Relaxed structures: CsLiCu2Br4

One point defect at a time was put into CsLiCu2Br4: Cu vacancy; Br vacancy; Cs interstitial. The perfect cell has 32 atoms. Its lattice was held, and the atoms relaxed.

CsLiCu2Br4 (I222), relaxed in r2SCAN:
{"group": "I222", "cell": {"a": 6.675, "b": 8.468, "c": 9.146}, "sites": [["Br", "8k", 0.2325, 0.1625, 0.3373], ["Cs", "2a", 0, 0, 0], ["Cu", "4j", 0, 0.5, 0.1386], ["Li", "2c", 0, 0, 0.5]]}

CsLiCu2Br4 (I222), relaxed in PBEsol:
{"group": "I222", "cell": {"a": 6.561, "b": 8.34, "c": 9.032}, "sites": [["Br", "8k", 0.2318, 0.1653, 0.3351], ["Cs", "2a", 0, 0, 0], ["Cu", "4j", 0, 0.5, 0.139], ["Li", "2c", 0, 0, 0.5]]}

CsLiCu2Br4 (I222), relaxed in r2SCAN+rVV10:
{"group": "I222", "cell": {"a": 6.617, "b": 8.274, "c": 8.928}, "sites": [["Br", "8k", 0.2306, 0.1671, 0.335], ["Cs", "2a", 0, 0, 0], ["Cu", "4j", 0, 0.5, 0.1418], ["Li", "2c", 0, 0, 0.5]]}

A neutral Cu vacancy in CsLiCu2Br4 (I222), 32-atom cell, spin-polarized, relaxed in r2SCAN:
31
Lattice="6.6745 -8.4681 0 6.6745 8.4681 0 6.6745 0 9.1457" pbc="T T T"
Cu 6.675 4.234 1.213
Br 8.257 -3.09 1.416
Br 4.901 2.842 1.416
Br 11.766 3.09 1.416
Br 8.448 5.626 1.416
Br 11.787 -1.379 3.038
Br 8.236 1.379 3.038
Br 8.229 -7.098 3.062
Br 5.12 -1.371 3.062
Cu 3.337 0 3.275
Cu 10.012 0 3.261
Cs 10.013 -4.244 4.532
Li 6.669 -0.001 4.533
Li 13.354 0.001 4.533
Cs 10.011 4.244 4.532
Cu 10.012 0 5.801
Cu 16.686 0 5.793
Br 11.795 -7.098 6.004
Br 8.237 -1.38 6.025
Br 14.903 -1.37 6.004
Br 11.786 1.38 6.025
Br 11.765 -3.092 7.648
Br 15.121 2.84 7.644
Br 8.258 3.092 7.648
Br 11.577 5.628 7.644
Cu 13.349 4.234 7.847
Cs 13.351 -8.372 9.105
Li 10.057 -4.237 9.104
Cu 13.349 -4.234 9.105
Li 16.641 -4.231 9.104
Cs 13.347 -0.096 9.105

A neutral Cu vacancy in CsLiCu2Br4 (I222), 32-atom cell, spin-polarized, relaxed in PBEsol:
31
Lattice="6.5611 -8.3396 0 6.5611 8.3396 0 6.5611 0 9.0316" pbc="T T T"
Cu 6.561 4.17 1.205
Br 8.115 -3.041 1.418
Br 4.818 2.769 1.417
Br 11.568 3.041 1.418
Br 8.304 5.571 1.417
Br 8.085 -6.965 3.007
Br 5.038 -1.375 3.007
Br 11.592 -1.381 2.982
Br 8.091 1.381 2.982
Cu 3.281 0 3.228
Cu 9.842 0 3.216
Cs 9.842 -4.18 4.476
Li 6.555 0.001 4.475
Li 13.128 -0.001 4.475
Cs 9.842 4.18 4.476
Cu 9.842 0 5.731
Cu 16.403 0 5.725
Br 11.599 -6.965 5.945
Br 14.646 -1.375 5.945
Br 8.091 -1.381 5.967
Br 11.592 1.381 5.967
Br 11.567 -3.043 7.534
Br 14.864 2.767 7.534
Br 8.116 3.043 7.534
Br 11.38 5.572 7.534
Cu 13.122 4.17 7.746
Cs 13.124 -8.225 8.991
Li 9.876 -4.172 8.991
Cu 13.122 -4.17 8.992
Li 16.368 -4.168 8.991
Cs 13.12 -0.115 8.991

A neutral Cu vacancy in CsLiCu2Br4 (I222), 32-atom cell, spin-polarized, relaxed in r2SCAN+rVV10:
31
Lattice="6.6168 -8.2737 0 6.6168 8.2737 0 6.6168 0 8.9283" pbc="T T T"
Cu 6.617 4.137 1.216
Br 8.194 -2.985 1.413
Br 4.846 2.739 1.405
Br 11.656 2.985 1.413
Br 8.388 5.535 1.405
Br 11.695 -1.386 2.939
Br 8.155 1.386 2.939
Br 8.146 -6.899 2.97
Br 5.087 -1.375 2.97
Cu 3.308 0 3.167
Cu 9.925 0 3.151
Cs 9.924 -4.143 4.425
Li 6.614 0.002 4.423
Li 13.236 -0.002 4.423
Cs 9.927 4.143 4.425
Cu 9.925 0 5.695
Cu 16.542 0 5.68
Br 11.704 -6.898 5.877
Br 8.154 -1.384 5.906
Br 14.764 -1.376 5.877
Br 11.696 1.384 5.906
Br 11.656 -2.985 7.435
Br 15.005 2.739 7.447
Br 8.195 2.985 7.435
Br 11.462 5.534 7.447
Cu 13.234 4.137 7.636
Cs 13.234 -8.187 8.888
Li 9.973 -4.136 8.889
Cu 13.234 -4.137 8.888
Li 16.494 -4.137 8.889
Cs 13.233 -0.087 8.888

A neutral Cs interstitial in CsLiCu2Br4 (I222), 32-atom cell, relaxed in r2SCAN:
33
Lattice="6.6745 -8.4681 0 6.6745 8.4681 0 6.6745 0 9.1457" pbc="T T T"
Li 3.337 -4.216 0
Cs 6.66 0.002 0.001
Li 3.337 4.218 0
Cu 6.679 4.23 1.087
Cu 6.679 -4.245 1.355
Br 8.464 -2.816 1.447
Br 11.553 2.814 1.449
Br 4.853 2.911 1.615
Br 8.496 5.565 1.608
Br 8.153 -7.123 3.008
Br 5.191 -1.311 3.017
Br 11.776 -1.406 3.083
Br 8.243 1.439 3.078
Cu 3.34 0.025 3.257
Cu 10.014 0.023 3.409
Cs 9.452 -4.221 4.576
Cs 13.349 -4.216 4.573
Li 6.675 0.04 4.573
Li 13.349 -0.004 4.573
Cs 10.571 4.247 4.569
Cu 16.684 0.023 5.737
Cu 10.009 0.025 5.889
Br 11.78 -7.029 6.067
Br 14.922 -1.406 6.062
Br 8.158 -1.311 6.129
Br 11.871 1.345 6.137
Br 11.527 -2.903 7.537
Br 8.496 2.911 7.531
Br 15.145 2.814 7.696
Br 11.559 5.652 7.698
Cu 13.344 4.223 7.791
Cu 13.344 -4.238 8.058
Cs 6.689 0.002 9.145

A neutral Cs interstitial in CsLiCu2Br4 (I222), 32-atom cell, relaxed in PBEsol:
33
Lattice="6.5611 -8.3396 0 6.5611 8.3396 0 6.5611 0 9.0316" pbc="T T T"
Li 3.281 -4.135 0
Cs 0.012 -0.001 -0.001
Cs 6.549 -0.001 0.001
Li 3.281 4.135 0
Cu 6.57 4.16 1.081
Cu 6.572 -4.19 1.353
Br 8.326 -2.758 1.445
Br 11.352 2.751 1.443
Br 4.775 2.837 1.618
Br 8.349 5.507 1.611
Br 8.008 -6.988 2.946
Br 11.573 -1.406 3.023
Br 5.106 -1.309 2.957
Br 8.106 1.442 3.014
Cu 3.285 0.033 3.196
Cu 9.846 0.027 3.371
Cs 9.292 -4.156 4.522
Cs 13.122 -4.151 4.516
Li 13.122 -0.01 4.516
Li 6.561 0.051 4.516
Cs 10.391 4.184 4.509
Cu 16.398 0.027 5.66
Cu 9.837 0.033 5.835
Br 11.577 -6.897 6.018
Br 14.672 -1.406 6.009
Br 8.016 -1.309 6.075
Br 11.675 1.352 6.085
Br 11.335 -2.833 7.421
Br 8.348 2.837 7.414
Br 14.892 2.751 7.589
Br 11.357 5.581 7.587
Cu 13.111 4.15 7.679
Cu 13.113 -4.18 7.95

A neutral Cs interstitial in CsLiCu2Br4 (I222), 32-atom cell, relaxed in r2SCAN+rVV10:
33
Lattice="6.6168 -8.2737 0 6.6168 8.2737 0 6.6168 0 8.9283" pbc="T T T"
Li 3.308 -4.105 0
Cs 0.027 0.002 -0.001
Cs 6.59 0.002 0.001
Li 3.308 4.112 0
Cu 6.621 4.133 1.014
Cu 6.625 -4.153 1.424
Br 8.408 -2.713 1.424
Br 11.435 2.711 1.421
Br 4.811 2.796 1.573
Br 8.42 5.486 1.567
Br 8.075 -6.905 2.925
Br 5.149 -1.331 2.932
Br 11.688 -1.395 2.979
Br 8.158 1.424 2.971
Cu 3.311 0.029 3.141
Cu 9.928 0.022 3.307
Cs 9.449 -4.124 4.469
Cs 13.234 -4.122 4.464
Li 6.617 0.023 4.464
Li 13.234 0.009 4.464
Cs 10.401 4.15 4.459
Cu 16.539 0.022 5.621
Cu 9.923 0.029 5.787
Br 14.779 -1.395 5.949
Br 11.693 -6.85 5.957
Br 8.084 -1.331 5.996
Br 11.775 1.369 6.003
Br 11.43 -2.788 7.361
Br 8.422 2.796 7.355
Br 15.032 2.711 7.507
Cu 13.225 4.121 7.505
Br 11.442 5.561 7.504
Cu 13.229 -4.141 7.915
